Relaxed structures: Ga3AlP3Sb

One point defect at a time was put into Ga3AlP3Sb: P-on-Sb antisite; P interstitial. The perfect cell has 32 atoms. Its lattice was held, and the atoms relaxed.

Ga3AlP3Sb (Pmm2), relaxed in r2SCAN+SOC:
{"group": "Pmm2", "cell": {"a": 3.979, "b": 3.984, "c": 11.235}, "sites": [["Al", "1d", 0.5, 0.5, 0.257], ["Ga", "1a", 0, 0, 0.0207], ["Ga", "1a", 0, 0, 0.493], ["Ga", "1d", 0.5, 0.5, 0.7291], ["P", "1b", 0, 0.5, 0.3746], ["P", "1c", 0.5, 0, 0.1393], ["P", "1c", 0.5, 0, 0.6114], ["Sb", "1b", 0, 0.5, 0.8749]]}

A neutral P-on-Sb antisite in Ga3AlP3Sb (Pmm2), 32-atom cell, relaxed in r2SCAN:
{"group": "Fmm2", "cell": {"a": 7.967, "b": 15.92, "c": 22.472}, "sites": [["Al", "8c", 0, 0.1234, 0.1231], ["Al", "8c", 0, 0.1249, 0.6217], ["Ga", "8b", 0.25, 0.25, 0.002], ["Ga", "8b", 0.25, 0.25, 0.2394], ["Ga", "8c", 0, 0.1165, 0.8793], ["Ga", "8c", 0, 0.1259, 0.3858], ["Ga", "8d", 0.235, 0, 0.7456], ["Ga", "8d", 0.2498, 0, 0.5031], ["P", "4a", 0, 0, 0.0628], ["P", "4a", 0, 0, 0.5624], ["P", "4a", 0, 0, 0.8124], ["P", "8c", 0, 0.2496, 0.0627], ["P", "16e", 0.2467, 0.1236, 0.9425], ["P", "16e", 0.2472, 0.1233, 0.6823], ["Sb", "4a", 0, 0, 0.3132], ["Sb", "8c", 0, 0.2483, 0.8123]]}

A neutral P-on-Sb antisite in Ga3AlP3Sb (Pmm2), 32-atom cell, relaxed in PBEsol:
{"group": "Fmm2", "cell": {"a": 7.947, "b": 15.884, "c": 22.403}, "sites": [["Al", "8c", 0, 0.1234, 0.1232], ["Al", "8c", 0, 0.125, 0.6217], ["Ga", "8b", 0.25, 0.25, 0.002], ["Ga", "8b", 0.25, 0.25, 0.2393], ["Ga", "8c", 0, 0.1165, 0.8794], ["Ga", "8c", 0, 0.1259, 0.386], ["Ga", "8d", 0.2346, 0, 0.7456], ["Ga", "8d", 0.2499, 0, 0.503], ["P", "4a", 0, 0, 0.0626], ["P", "4a", 0, 0, 0.5623], ["P", "4a", 0, 0, 0.8125], ["P", "8c", 0, 0.2496, 0.0626], ["P", "16e", 0.2464, 0.1236, 0.9425], ["P", "16e", 0.2471, 0.1231, 0.6824], ["Sb", "4a", 0, 0, 0.3132], ["Sb", "8c", 0, 0.2484, 0.8123]]}

A neutral P interstitial in Ga3AlP3Sb (Pmm2), 32-atom cell, relaxed in r2SCAN:
33
Lattice="0 -7.9672 0 7.96 -3.9836 0 0 3.9836 11.2359" pbc="T T T"
Ga 3.963 -8.147 0.363
Ga 7.838 -7.954 0.379
Ga 4.11 -3.971 0.379
Ga 0.025 -0.18 0.363
P 1.994 -7.997 1.646
P 1.994 -3.952 1.559
P 5.896 -7.92 1.693
P 6.052 -3.937 1.693
Al 5.971 -9.907 2.94
Al 1.994 -5.932 2.87
Al 5.977 -5.923 2.94
Al 1.994 -2.017 2.944
P 7.957 -9.876 4.161
P 3.991 -5.893 4.161
P 0.001 -1.981 4.239
P 3.988 -1.981 4.239
Ga 4.043 -7.879 5.415
Ga 7.905 -3.896 5.415
Ga 0.001 -3.976 5.536
Ga 3.987 -3.976 5.536
P 1.994 0.25 6.557
P 5.962 -7.937 6.844
P 1.994 -4.027 6.837
P 5.986 -3.953 6.844
Ga 1.994 -1.836 7.517
Ga 6.064 -5.945 8.129
Ga 5.884 -1.961 8.129
Ga 1.994 -6.006 8.223
P 1.994 -1.046 9.614
Sb 4.053 -6.052 9.825
Sb 7.895 -2.068 9.825
Sb 7.791 -6.076 10.11
Sb 4.157 -2.092 10.11

A neutral P interstitial in Ga3AlP3Sb (Pmm2), 32-atom cell, relaxed in PBEsol:
33
Lattice="0 -7.9471 0 7.9419 -3.9735 0 0 3.9735 11.2013" pbc="T T T"
Ga 3.942 -8.161 0.357
Ga 7.801 -7.958 0.384
Ga 4.12 -3.985 0.384
Ga 0.037 -0.214 0.357
P 1.99 -3.944 1.526
P 1.99 -7.98 1.641
P 5.862 -7.889 1.687
P 6.059 -3.916 1.687
Al 1.99 -5.911 2.847
Al 5.957 -9.871 2.934
Al 5.964 -5.897 2.934
Al 1.99 -2.023 2.929
P 0.007 -5.866 4.148
P 3.972 -5.866 4.148
P 0.004 -1.978 4.227
P 3.975 -1.978 4.227
Ga 4.034 -7.857 5.387
Ga 7.887 -3.883 5.387
Ga 0.011 -3.959 5.528
Ga 3.968 -3.959 5.528
P 1.99 0.251 6.536
P 5.947 -7.907 6.808
P 1.99 -4.001 6.841
P 5.974 -3.933 6.808
Ga 1.99 -1.812 7.559
Ga 6.065 -5.918 8.085
Ga 5.855 -1.944 8.085
Ga 1.99 -5.994 8.203
P 1.99 -0.966 9.653
Sb 4.06 -6.067 9.783
Sb 7.861 -2.093 9.783
Sb 7.783 -6.086 10.065
Sb 4.138 -2.112 10.065

A neutral P interstitial in Ga3AlP3Sb (Pmm2), 32-atom cell, relaxed in r2SCAN+SOC:
33
Lattice="0 -7.9674 0 7.9576 -3.9837 0 0 3.9837 11.2351" pbc="T T T"
Ga 3.962 -8.147 0.363
Ga 7.836 -7.954 0.379
Ga 4.108 -3.97 0.379
Ga 0.025 -0.179 0.363
P 1.993 -7.997 1.645
P 1.993 -3.953 1.56
P 5.895 -7.921 1.692
P 6.05 -3.937 1.692
Al 5.969 -9.907 2.94
Al 1.993 -5.933 2.87
Al 5.976 -5.924 2.94
Al 1.993 -2.016 2.945
P 7.955 -9.877 4.161
P 3.99 -5.893 4.161
P 0 -1.981 4.24
P 3.986 -1.981 4.24
Ga 4.042 -7.88 5.415
Ga 7.902 -3.896 5.415
Ga 0.001 -3.976 5.536
Ga 3.986 -3.976 5.536
P 1.993 0.25 6.557
P 5.96 -7.937 6.845
P 1.993 -4.028 6.836
P 5.984 -3.953 6.845
Ga 1.993 -1.836 7.515
Ga 6.062 -5.945 8.128
Ga 5.883 -1.961 8.128
Ga 1.993 -6.006 8.221
P 1.993 -1.045 9.612
Sb 4.051 -6.051 9.824
Sb 7.894 -2.068 9.824
Sb 7.788 -6.076 10.109
Sb 4.156 -2.092 10.109
